Relaxed structures: Sr3Ga4

Films of Sr3Ga4 with (100) faces were cut to different thicknesses. Each has the bulk's composition, and bare surfaces. The in-plane lattice was held at the bulk's, and all atoms relaxed.

Sr3Ga4 (Immm), relaxed in r2SCAN+D3(BJ)-ATM:
{"group": "Immm", "cell": {"a": 4.314, "b": 4.757, "c": 19.365}, "sites": [["Ga", "4i", 0, 0, 0.4359], ["Ga", "4j", 0, 0.5, 0.1335], ["Sr", "2a", 0, 0, 0], ["Sr", "4j", 0, 0.5, 0.3169]]}

The (100) surface of Sr3Ga4 (Immm), 4.3 Å film, relaxed in r2SCAN:
14
Lattice="19.4788 0 0 0 4.7865 0 0 0 15.1494" pbc="T T F"
Sr 3.597 0 6.406
Sr 15.882 0 6.406
Sr 9.739 2.393 6.52
Ga 6.903 0 6.729
Ga 12.576 0 6.729
Ga 1.213 2.393 6.715
Ga 18.266 2.393 6.715
Ga 8.527 0 8.435
Ga 10.952 0 8.435
Ga 2.837 2.393 8.42
Ga 16.642 2.393 8.42
Sr 0 0 8.63
Sr 6.143 2.393 8.744
Sr 13.336 2.393 8.744

The (100) surface of Sr3Ga4 (Immm), 4.3 Å film, relaxed in PBEsol:
14
Lattice="19.3582 0 0 0 4.7023 0 0 0 15.1494" pbc="T T F"
Sr 3.583 0 6.418
Sr 15.775 0 6.418
Sr 9.679 2.351 6.528
Ga 6.857 0 6.71
Ga 12.502 0 6.71
Ga 1.208 2.351 6.688
Ga 18.15 2.351 6.688
Ga 2.823 2.351 8.44
Ga 16.536 2.351 8.44
Ga 8.471 0 8.461
Ga 10.887 0 8.461
Sr 0 0 8.621
Sr 6.096 2.351 8.731
Sr 13.262 2.351 8.731

The (100) surface of Sr3Ga4 (Immm), 6.4 Å film, relaxed in r2SCAN:
21
Lattice="19.4788 0 0 0 4.7865 0 0 0 17.2988" pbc="T T F"
Sr 3.581 0 6.518
Sr 15.898 0 6.518
Sr 9.739 2.393 6.57
Ga 6.978 0 6.686
Ga 12.501 0 6.686
Ga 1.228 2.393 6.835
Ga 18.25 2.393 6.835
Sr 0 0 8.649
Ga 8.518 0 8.649
Ga 10.961 0 8.649
Ga 2.898 2.393 8.649
Sr 6.145 2.393 8.649
Sr 13.334 2.393 8.649
Ga 16.581 2.393 8.649
Ga 1.228 2.393 10.464
Ga 18.25 2.393 10.464
Ga 6.978 0 10.613
Ga 12.501 0 10.613
Sr 9.739 2.393 10.728
Sr 3.581 0 10.781
Sr 15.898 0 10.781

The (100) surface of Sr3Ga4 (Immm), 6.4 Å film, relaxed in PBEsol:
21
Lattice="19.3582 0 0 0 4.7023 0 0 0 17.2988" pbc="T T F"
Sr 3.582 0 6.537
Sr 15.776 0 6.537
Sr 9.679 2.351 6.568
Ga 6.935 0 6.664
Ga 12.423 0 6.664
Ga 1.237 2.351 6.827
Ga 18.122 2.351 6.827
Sr 0 0 8.649
Ga 8.464 0 8.649
Ga 10.894 0 8.649
Ga 2.904 2.351 8.649
Sr 6.123 2.351 8.649
Sr 13.235 2.351 8.649
Ga 16.454 2.351 8.649
Ga 1.237 2.351 10.472
Ga 18.122 2.351 10.472
Ga 6.935 0 10.634
Ga 12.423 0 10.634
Sr 9.679 2.351 10.731
Sr 3.582 0 10.762
Sr 15.776 0 10.762

The (100) surface of Sr3Ga4 (Immm), 8.6 Å film, relaxed in r2SCAN:
28
Lattice="19.4788 0 0 0 4.7865 0 0 0 19.4482" pbc="T T F"
Sr 3.523 0 6.397
Sr 15.956 0 6.397
Sr 9.739 2.393 6.517
Ga 1.216 2.393 6.588
Ga 18.263 2.393 6.588
Ga 6.978 0 6.703
Ga 12.501 0 6.703
Ga 8.492 0 8.638
Ga 10.987 0 8.638
Ga 2.691 2.393 8.568
Ga 16.788 2.393 8.568
Sr 0 0 8.705
Sr 6.117 2.393 8.742
Sr 13.362 2.393 8.742
Sr 3.622 0 10.706
Sr 15.856 0 10.706
Sr 9.739 2.393 10.744
Ga 1.247 2.393 10.81
Ga 18.231 2.393 10.81
Ga 7.049 0 10.88
Ga 12.43 0 10.88
Ga 2.762 2.393 12.745
Ga 16.717 2.393 12.745
Sr 0 0 12.931
Ga 8.524 0 12.86
Ga 10.955 0 12.86
Sr 6.217 2.393 13.051
Sr 13.262 2.393 13.051

The (100) surface of Sr3Ga4 (Immm), 8.6 Å film, relaxed in PBEsol:
28
Lattice="19.3582 0 0 0 4.7023 0 0 0 19.4482" pbc="T T F"
Sr 3.53 0 6.429
Sr 15.829 0 6.429
Ga 1.218 2.351 6.556
Sr 9.679 2.351 6.575
Ga 18.14 2.351 6.556
Ga 6.934 0 6.729
Ga 12.424 0 6.729
Ga 2.683 2.351 8.562
Ga 16.675 2.351 8.562
Sr 0 0 8.681
Ga 8.439 0 8.689
Ga 10.919 0 8.689
Sr 6.076 2.351 8.766
Sr 13.282 2.351 8.766
Sr 3.603 0 10.682
Sr 15.755 0 10.682
Ga 1.24 2.351 10.76
Sr 9.679 2.351 10.767
Ga 18.118 2.351 10.76
Ga 6.996 0 10.886
Ga 12.362 0 10.886
Ga 2.745 2.351 12.719
Ga 16.613 2.351 12.719
Sr 0 0 12.873
Ga 8.461 0 12.892
Ga 10.897 0 12.892
Sr 6.15 2.351 13.019
Sr 13.209 2.351 13.019

The (100) surface of Sr3Ga4 (Immm), 10.7 Å film, relaxed in r2SCAN:
35
Lattice="19.4788 0 0 0 4.7865 0 0 0 21.5976" pbc="T T F"
Sr 3.46 0 6.36
Sr 16.019 0 6.36
Ga 1.21 2.393 6.521
Ga 18.268 2.393 6.521
Sr 9.739 2.393 6.62
Ga 6.943 0 6.719
Ga 12.536 0 6.719
Sr 0 0 8.635
Ga 2.548 2.393 8.604
Ga 16.931 2.393 8.604
Ga 8.491 0 8.659
Ga 10.988 0 8.659
Sr 6.043 2.393 8.677
Sr 13.435 2.393 8.677
Sr 3.518 0 10.799
Ga 7.001 0 10.799
Ga 12.477 0 10.799
Sr 15.961 0 10.799
Ga 1.258 2.393 10.799
Sr 9.739 2.393 10.799
Ga 18.221 2.393 10.799
Ga 8.491 0 12.939
Ga 10.988 0 12.939
Sr 6.043 2.393 12.921
Sr 13.435 2.393 12.921
Sr 0 0 12.963
Ga 2.548 2.393 12.993
Ga 16.931 2.393 12.993
Ga 6.943 0 14.878
Ga 12.536 0 14.878
Sr 9.739 2.393 14.977
Ga 1.21 2.393 15.077
Ga 18.268 2.393 15.077
Sr 3.46 0 15.238
Sr 16.019 0 15.238

The (100) surface of Sr3Ga4 (Immm), 10.7 Å film, relaxed in PBEsol:
35
Lattice="19.3582 0 0 0 4.7023 0 0 0 21.5976" pbc="T T F"
Sr 3.466 0 6.407
Sr 15.892 0 6.407
Ga 1.214 2.351 6.514
Ga 18.144 2.351 6.514
Ga 6.889 0 6.736
Ga 12.47 0 6.736
Sr 9.679 2.351 6.672
Ga 2.547 2.351 8.617
Ga 16.811 2.351 8.617
Sr 0 0 8.658
Ga 8.437 0 8.689
Ga 10.921 0 8.689
Sr 5.999 2.351 8.705
Sr 13.36 2.351 8.705
Sr 3.508 0 10.799
Ga 6.944 0 10.799
Ga 12.414 0 10.799
Sr 15.85 0 10.799
Ga 1.257 2.351 10.799
Sr 9.679 2.351 10.799
Ga 18.101 2.351 10.799
Sr 0 0 12.939
Ga 8.437 0 12.909
Ga 10.921 0 12.909
Sr 5.999 2.351 12.892
Sr 13.36 2.351 12.892
Ga 2.547 2.351 12.98
Ga 16.811 2.351 12.98
Ga 6.889 0 14.861
Ga 12.47 0 14.861
Sr 9.679 2.351 14.926
Ga 1.214 2.351 15.083
Ga 18.144 2.351 15.083
Sr 3.466 0 15.19
Sr 15.892 0 15.19

The (100) surface of Sr3Ga4 (Immm), 10.7 Å film, relaxed in r2SCAN+D3(BJ)-ATM:
35
Lattice="19.3637 0 0 0 4.7562 0 0 0 21.5976" pbc="T T F"
Sr 3.45 0 6.353
Sr 15.913 0 6.353
Ga 1.207 2.378 6.523
Ga 18.156 2.378 6.523
Sr 9.682 2.378 6.616
Ga 6.902 0 6.721
Ga 12.462 0 6.721
Sr 0 0 8.644
Ga 2.539 2.378 8.608
Ga 16.825 2.378 8.608
Ga 8.439 0 8.666
Ga 10.925 0 8.666
Sr 6.002 2.378 8.683
Sr 13.361 2.378 8.683
Sr 3.502 0 10.799
Ga 6.959 0 10.799
Ga 12.405 0 10.799
Sr 15.861 0 10.799
Ga 1.253 2.378 10.799
Sr 9.682 2.378 10.799
Ga 18.111 2.378 10.799
Ga 8.439 0 12.932
Ga 10.925 0 12.932
Sr 6.002 2.378 12.914
Sr 13.361 2.378 12.914
Sr 0 0 12.954
Ga 2.539 2.378 12.989
Ga 16.825 2.378 12.989
Ga 6.902 0 14.877
Ga 12.462 0 14.877
Sr 9.682 2.378 14.982
Ga 1.207 2.378 15.074
Ga 18.156 2.378 15.074
Sr 3.45 0 15.245
Sr 15.913 0 15.245
